Relaxed structures: Pb2RuTiO6

In Pb2RuTiO6, every Ti atom was replaced by Ge, Zr, Nb or Hf. Each began in the structure of Pb2RuTiO6, and the atoms and the lattice relaxed within its symmetry.

Pb2RuNbO6 (I4/m), spin-polarized, relaxed in PBEsol (VASP):
{"group": "I4/m", "cell": {"a": 5.608, "c": 7.984}, "sites": [["Nb", "2b", 0, 0, 0.5], ["O", "4e", 0, 0, 0.251], ["O", "8h", 0.2206, 0.2776, 0.5], ["Pb", "4d", 0, 0.5, 0.25], ["Ru", "2a", 0, 0, 0]]}

Pb2RuZrO6 (I4/m), held on the lattice of Pb2RuTiO6, spin-polarized, relaxed in PBEsol (VASP):
{"group": "I4/m", "cell": {"a": 5.536, "c": 7.877}, "sites": [["O", "4e", 0, 0, 0.2438], ["O", "8h", 0.2003, 0.7143, 0], ["Pb", "4d", 0, 0.5, 0.25], ["Ru", "2a", 0, 0, 0], ["Zr", "2b", 0, 0, 0.5]]}
